Relaxed structures: PtTe5

Hydrostatic pressure was applied to PtTe5. The atoms and the lattice relaxed at each pressure.

PtTe5 (Cmmm), relaxed in r2SCAN+rVV10 (our DFT code):
{"group": "Cmmm", "cell": {"a": 4.024, "b": 14.739, "c": 6.02}, "sites": [["Pt", "2a", 0, 0, 0], ["Te", "2d", 0, 0, 0.5], ["Te", "4i", 0, 0.3794, 0], ["Te", "4j", 0, 0.3486, 0.5]]}

PtTe5 (Cmmm), relaxed in rVV10 (our DFT code):
{"group": "Cmmm", "cell": {"a": 4.118, "b": 14.747, "c": 6.138}, "sites": [["Pt", "2a", 0, 0, 0], ["Te", "2d", 0, 0, 0.5], ["Te", "4i", 0, 0.3768, 0], ["Te", "4j", 0, 0.3444, 0.5]]}

PtTe5 (Cmmm), relaxed in optB88-vdW (VASP):
{"group": "Cmmm", "cell": {"a": 4.078, "b": 14.753, "c": 6.085}, "sites": [["Pt", "2a", 0, 0, 0], ["Te", "2d", 0, 0, 0.5], ["Te", "4i", 0, 0.3778, 0], ["Te", "4j", 0, 0.3453, 0.5]]}

PtTe5 (Cmmm), relaxed in optPBE-vdW (VASP):
{"group": "Cmmm", "cell": {"a": 4.095, "b": 14.992, "c": 6.125}, "sites": [["Pt", "2a", 0, 0, 0], ["Te", "2d", 0, 0, 0.5], ["Te", "4i", 0, 0.3799, 0], ["Te", "4j", 0, 0.3486, 0.5]]}

PtTe5 (Cmmm), at 1.5 GPa, relaxed in r2SCAN+rVV10 (our DFT code):
{"group": "Cmmm", "cell": {"a": 3.989, "b": 14.369, "c": 5.963}, "sites": [["Pt", "2a", 0, 0, 0], ["Te", "2d", 0, 0, 0.5], ["Te", "4i", 0, 0.3754, 0], ["Te", "4j", 0, 0.3432, 0.5]]}

PtTe5 (Cmmm), at 1.5 GPa, relaxed in rVV10 (our DFT code):
{"group": "Cmmm", "cell": {"a": 4.083, "b": 14.459, "c": 6.085}, "sites": [["Pt", "2a", 0, 0, 0], ["Te", "2d", 0, 0, 0.5], ["Te", "4i", 0, 0.3737, 0], ["Te", "4j", 0, 0.3412, 0.5]]}

PtTe5 (Cmmm), at 1.5 GPa, relaxed in optB88-vdW (VASP):
{"group": "Cmmm", "cell": {"a": 4.042, "b": 14.435, "c": 6.034}, "sites": [["Pt", "2a", 0, 0, 0], ["Te", "2d", 0, 0, 0.5], ["Te", "4i", 0, 0.3743, 0], ["Te", "4j", 0, 0.3415, 0.5]]}

PtTe5 (Cmmm), at 1.5 GPa, relaxed in optPBE-vdW (VASP):
{"group": "Cmmm", "cell": {"a": 4.062, "b": 14.556, "c": 6.06}, "sites": [["Pt", "2a", 0, 0, 0], ["Te", "2d", 0, 0, 0.5], ["Te", "4i", 0, 0.3755, 0], ["Te", "4j", 0, 0.3431, 0.5]]}

PtTe5 (Cmmm), at 3 GPa, relaxed in r2SCAN+rVV10 (our DFT code):
{"group": "Cmmm", "cell": {"a": 3.963, "b": 14.162, "c": 5.924}, "sites": [["Pt", "2a", 0, 0, 0], ["Te", "2d", 0, 0, 0.5], ["Te", "4i", 0, 0.3731, 0], ["Te", "4j", 0, 0.3412, 0.5]]}

PtTe5 (Cmmm), at 3 GPa, relaxed in rVV10 (our DFT code):
{"group": "Cmmm", "cell": {"a": 4.055, "b": 14.256, "c": 6.04}, "sites": [["Pt", "2a", 0, 0, 0], ["Te", "2d", 0, 0, 0.5], ["Te", "4i", 0, 0.3714, 0], ["Te", "4j", 0, 0.3396, 0.5]]}

PtTe5 (Cmmm), at 3 GPa, relaxed in optB88-vdW (VASP):
{"group": "Cmmm", "cell": {"a": 4.015, "b": 14.232, "c": 5.99}, "sites": [["Pt", "2a", 0, 0, 0], ["Te", "2d", 0, 0, 0.5], ["Te", "4i", 0, 0.372, 0], ["Te", "4j", 0, 0.3399, 0.5]]}

PtTe5 (Cmmm), at 3 GPa, relaxed in optPBE-vdW (VASP):
{"group": "Cmmm", "cell": {"a": 4.03, "b": 14.321, "c": 6.014}, "sites": [["Pt", "2a", 0, 0, 0], ["Te", "2d", 0, 0, 0.5], ["Te", "4i", 0, 0.3729, 0], ["Te", "4j", 0, 0.3407, 0.5]]}

PtTe5 (Cmmm), at 4.5 GPa, relaxed in r2SCAN+rVV10 (our DFT code):
{"group": "Cmmm", "cell": {"a": 3.941, "b": 13.995, "c": 5.89}, "sites": [["Pt", "2a", 0, 0, 0], ["Te", "2d", 0, 0, 0.5], ["Te", "4i", 0, 0.3711, 0], ["Te", "4j", 0, 0.3398, 0.5]]}

PtTe5 (Cmmm), at 4.5 GPa, relaxed in rVV10 (our DFT code):
{"group": "Cmmm", "cell": {"a": 4.03, "b": 14.09, "c": 6.001}, "sites": [["Pt", "2a", 0, 0, 0], ["Te", "2d", 0, 0, 0.5], ["Te", "4i", 0, 0.3695, 0], ["Te", "4j", 0, 0.3385, 0.5]]}

PtTe5 (Cmmm), at 4.5 GPa, relaxed in optB88-vdW (VASP):
{"group": "Cmmm", "cell": {"a": 3.989, "b": 14.071, "c": 5.953}, "sites": [["Pt", "2a", 0, 0, 0], ["Te", "2d", 0, 0, 0.5], ["Te", "4i", 0, 0.3701, 0], ["Te", "4j", 0, 0.3387, 0.5]]}

PtTe5 (Cmmm), at 4.5 GPa, relaxed in optPBE-vdW (VASP):
{"group": "Cmmm", "cell": {"a": 4.004, "b": 14.142, "c": 5.974}, "sites": [["Pt", "2a", 0, 0, 0], ["Te", "2d", 0, 0, 0.5], ["Te", "4i", 0, 0.3708, 0], ["Te", "4j", 0, 0.3393, 0.5]]}
